Relaxed structures: AuO

In AuO, a fraction x of the Au atoms was replaced by Ag. Every composition used one cell of 16 atoms with 8 of these sites, and the atoms and the lattice relaxed.

AuO (C2/c), relaxed in r2SCAN (VASP):
{"group": "C2/c", "cell": {"a": 13.053, "b": 3.822, "c": 5.617, "beta": 113.71}, "sites": [["Au", "4a", 0, 0, 0], ["Au", "4c", 0.25, 0.25, 0], ["O", "8f", 0.1658, 0.0966, 0.6263]]}

AgAu3O4 (P-1), relaxed in PBEsol (VASP) (doubtful: it relaxed to a cell whose proportions differ from the given one's by over 8%):
{"group": "P-1", "cell": {"a": 6.622, "b": 6.71, "c": 6.744, "alpha": 68.47, "beta": 79.56, "gamma": 63.33}, "sites": [["Ag", "1a", 0, 0, 0], ["Ag", "1f", 0.5, 0, 0.5], ["Au", "1d", 0.5, 0, 0], ["Au", "1e", 0.5, 0.5, 0], ["Au", "1g", 0, 0.5, 0.5], ["Au", "1h", 0.5, 0.5, 0.5], ["Au", "2i", 0.0052, 0.7509, 0.7521], ["O", "2i", 0.3207, 0.3071, 0.5835], ["O", "2i", 0.3252, 0.1558, 0.2173], ["O", "2i", 0.3344, 0.7938, 0.081], ["O", "2i", 0.3401, 0.6633, 0.7196]]}

Ag5Au3O8 (P-1), relaxed in PBEsol (VASP) (doubtful: it relaxed to a cell whose proportions differ from the given one's by over 8%):
{"group": "P-1", "cell": {"a": 6.596, "b": 6.672, "c": 6.862, "alpha": 60.93, "beta": 74.87, "gamma": 65.21}, "sites": [["Ag", "1b", 0, 0, 0.5], ["Ag", "1f", 0.5, 0, 0.5], ["Ag", "1g", 0, 0.5, 0.5], ["Ag", "2i", 0.2476, 0.2553, 0.9973], ["Au", "1a", 0, 0, 0], ["Au", "1e", 0.5, 0.5, 0], ["Au", "1h", 0.5, 0.5, 0.5], ["O", "2i", 0.0808, 0.1301, 0.6751], ["O", "2i", 0.204, 0.5084, 0.672], ["O", "2i", 0.2931, 0.0109, 0.3197], ["O", "2i", 0.4212, 0.3729, 0.3284]]}

Ag3AuO4 (P-1), relaxed in r2SCAN (VASP):
{"group": "P-1", "cell": {"a": 3.483, "b": 5.635, "c": 6.782, "alpha": 112.45, "beta": 103.13, "gamma": 90.09}, "sites": [["Ag", "1c", 0, 0.5, 0], ["Ag", "1f", 0.5, 0, 0.5], ["Ag", "1g", 0, 0.5, 0.5], ["Au", "1a", 0, 0, 0], ["O", "2i", 0.0435, 0.1175, 0.3212], ["O", "2i", 0.2936, 0.6224, 0.3255]]}

Ag3AuO4 (P-1), relaxed in PBEsol (VASP) (doubtful: it relaxed to a cell whose proportions differ from the given one's by over 8%):
{"group": "P-1", "cell": {"a": 3.498, "b": 5.591, "c": 6.699, "alpha": 112.15, "beta": 103.49, "gamma": 90.18}, "sites": [["Ag", "1c", 0, 0.5, 0], ["Ag", "1f", 0.5, 0, 0.5], ["Ag", "1g", 0, 0.5, 0.5], ["Au", "1a", 0, 0, 0], ["O", "2i", 0.0381, 0.1158, 0.322], ["O", "2i", 0.2985, 0.6201, 0.3253]]}

AgO (C2/c), relaxed in r2SCAN (VASP):
{"group": "C2/c", "cell": {"a": 13.464, "b": 3.441, "c": 5.616, "beta": 114.25}, "sites": [["Ag", "4a", 0, 0, 0], ["Ag", "4c", 0.25, 0.25, 0], ["O", "8f", 0.162, 0.1178, 0.618]]}

AgO (started in C2/c), relaxed in PBEsol (VASP) (doubtful: it relaxed to a cell whose proportions differ from the given one's by over 8%):
{"group": "P-1", "cell": {"a": 3.458, "b": 5.58, "c": 6.837, "alpha": 112.92, "beta": 104.62, "gamma": 90.01}, "sites": [["Ag", "1a", 0, 0, 0], ["Ag", "1b", 0, 0, 0.5], ["Ag", "1c", 0, 0.5, 0], ["Ag", "1h", 0.5, 0.5, 0.5], ["O", "2i", 0.0384, 0.6172, 0.3245], ["O", "2i", 0.2864, 0.1172, 0.3244]]}
